Relaxed structures: TiNb2Ru6Al3

One point defect at a time was put into TiNb2Ru6Al3: Ru-on-Nb antisite; Ru vacancy (next to 4 Al, 2 Nb and 2 Ti); Ru vacancy (next to 4 Al and 4 Nb). The perfect cell has 24 atoms. Its lattice was held, and the atoms relaxed.

TiNb2Ru6Al3 (I4/mmm), relaxed in r2SCAN:
{"group": "I4/mmm", "cell": {"a": 4.328, "c": 18.36}, "sites": [["Al", "2a", 0, 0, 0], ["Al", "4e", 0, 0, 0.3348], ["Nb", "4e", 0, 0, 0.1653], ["Ru", "4d", 0, 0.5, 0.25], ["Ru", "8g", 0, 0.5, 0.0824], ["Ti", "2b", 0, 0, 0.5]]}

TiNb2Ru6Al3 (I4/mmm), relaxed in PBEsol:
{"group": "I4/mmm", "cell": {"a": 4.308, "c": 18.279}, "sites": [["Al", "2a", 0, 0, 0], ["Al", "4e", 0, 0, 0.3348], ["Nb", "4e", 0, 0, 0.1652], ["Ru", "4d", 0, 0.5, 0.25], ["Ru", "8g", 0, 0.5, 0.0824], ["Ti", "2b", 0, 0, 0.5]]}

A neutral Ru-on-Nb antisite in TiNb2Ru6Al3 (I4/mmm), 24-atom cell, relaxed in r2SCAN:
24
Lattice="-4.3277 4.3277 0 -4.3277 -4.3277 0 2.1639 2.1639 9.1802" pbc="T T T"
Ru -4.328 -2.163 1.514
Ru -6.49 -0.001 1.514
Ru -2.165 0.001 1.514
Ru -4.327 2.163 1.514
Al -2.164 -2.164 3.041
Nb -4.328 0 3.037
Nb 0 0 3.039
Al -2.164 2.164 3.038
Ru -2.164 0.021 4.609
Ru -4.306 2.164 4.609
Ru -0.021 2.164 4.609
Ru -2.164 4.306 4.609
Nb -2.164 -2.164 6.143
Al -4.328 0 6.143
Al 0 0 6.143
Ru -2.164 2.164 6.155
Ru -2.164 0.017 7.648
Ru -4.311 2.164 7.648
Ru -0.017 2.164 7.648
Ru -2.164 4.311 7.648
Al -2.164 -2.164 9.178
Ti -4.328 0 9.178
Ti 0 0 9.175
Al -2.164 2.164 9.171

A neutral Ru-on-Nb antisite in TiNb2Ru6Al3 (I4/mmm), 24-atom cell, relaxed in PBEsol:
24
Lattice="-4.3076 4.3076 0 -4.3076 -4.3076 0 2.1538 2.1538 9.1396" pbc="T T T"
Ru -4.308 -2.152 1.506
Ru -6.46 0 1.506
Ru -2.155 0 1.506
Ru -4.307 2.152 1.506
Al -2.154 -2.154 3.027
Nb -4.308 0 3.023
Nb 0 0 3.025
Al -2.154 2.154 3.025
Ru -2.154 0.021 4.589
Ru -4.287 2.154 4.589
Ru -0.021 2.154 4.589
Ru -2.154 4.287 4.589
Nb -2.154 -2.154 6.116
Al -4.308 0 6.116
Al 0 0 6.116
Ru -2.154 2.154 6.126
Ru -2.154 0.017 7.616
Ru -4.291 2.154 7.616
Ru -0.017 2.154 7.616
Ru -2.154 4.291 7.616
Ti -4.308 0 9.136
Ti 0 0 9.134
Al -2.154 2.154 9.13
Al 2.154 2.154 9.138

A neutral Ru vacancy (next to 4 Al, 2 Nb and 2 Ti) in TiNb2Ru6Al3 (I4/mmm), 24-atom cell, relaxed in r2SCAN:
23
Lattice="-4.3277 4.3277 0 -4.3277 -4.3277 0 2.1639 2.1639 9.1802" pbc="T T T"
Ti -6.481 2.163 0.011
Ti -2.174 2.164 0.011
Ru -4.328 -2.164 1.521
Ru -6.492 0 1.522
Ru -2.164 0 1.52
Al -2.175 -2.161 3.049
Nb -4.328 0.048 3.006
Al -2.153 2.161 3.049
Nb -4.328 4.28 3.006
Ru -4.328 -2.164 4.551
Ru -6.492 0 4.574
Ru -2.164 0 4.577
Ru -4.328 2.164 4.585
Nb -2.166 -2.165 6.144
Al -4.325 -0.001 6.147
Al -0.003 0.001 6.147
Nb -2.162 2.165 6.144
Ru -2.164 0 7.69
Ru -4.328 2.164 7.691
Ru 0 2.164 7.686
Ru -2.164 4.328 7.683
Al -2.166 -2.153 9.167
Al -2.162 2.153 9.167

A neutral Ru vacancy (next to 4 Al, 2 Nb and 2 Ti) in TiNb2Ru6Al3 (I4/mmm), 24-atom cell, relaxed in PBEsol:
23
Lattice="-4.3076 4.3076 0 -4.3076 -4.3076 0 2.1538 2.1538 9.1396" pbc="T T T"
Ti -6.446 2.153 0.013
Ti -2.169 2.155 0.013
Ru -4.308 -2.154 1.513
Ru -6.461 0 1.515
Ru -2.154 0 1.513
Al -2.152 -2.152 3.027
Nb -4.308 0.048 2.99
Al -2.156 2.152 3.027
Nb -4.307 4.259 2.99
Ru -4.308 -2.154 4.527
Ru -6.461 0 4.551
Ru -2.154 0 4.555
Ru -4.308 2.154 4.57
Nb -2.158 -2.152 6.118
Al -4.305 -0.001 6.119
Al -0.003 0.001 6.119
Nb -2.149 2.152 6.118
Ru -2.154 4.308 7.64
Ru -2.154 0 7.663
Ru -4.308 2.154 7.66
Ru 0 2.154 7.655
Al -2.152 2.16 9.137
Al -2.155 6.455 9.137

A neutral Ru vacancy (next to 4 Al and 4 Nb) in TiNb2Ru6Al3 (I4/mmm), 24-atom cell, relaxed in r2SCAN:
{"group": "C222", "cell": {"a": 6.12, "b": 18.36, "c": 6.12}, "sites": [["Al", "4k", 0.25, 0.25, 0.7511], ["Al", "8l", 0.2489, 0.4145, 0.2484], ["Nb", "8l", 0.2446, 0.083, 0.7443], ["Ru", "2a", 0, 0, 0], ["Ru", "2b", 0, 0.5, 0], ["Ru", "2c", 0, 0.5, 0.5], ["Ru", "4g", 0, 0.1666, 0], ["Ru", "4g", 0, 0.3346, 0], ["Ru", "4h", 0, 0.1673, 0.5], ["Ru", "4h", 0, 0.3337, 0.5], ["Ti", "4k", 0.25, 0.25, 0.249]]}

A neutral Ru vacancy (next to 4 Al and 4 Nb) in TiNb2Ru6Al3 (I4/mmm), 24-atom cell, relaxed in PBEsol:
{"group": "C222", "cell": {"a": 6.092, "b": 18.279, "c": 6.092}, "sites": [["Al", "4k", 0.25, 0.25, 0.7512], ["Al", "8l", 0.2497, 0.0848, 0.25], ["Nb", "8l", 0.2444, 0.0829, 0.744], ["Ru", "2a", 0, 0, 0], ["Ru", "2b", 0, 0.5, 0], ["Ru", "2c", 0, 0.5, 0.5], ["Ru", "4g", 0, 0.1665, 0], ["Ru", "4g", 0, 0.3348, 0], ["Ru", "4h", 0, 0.1676, 0.5], ["Ru", "4h", 0, 0.3338, 0.5], ["Ti", "4k", 0.25, 0.25, 0.2485]]}
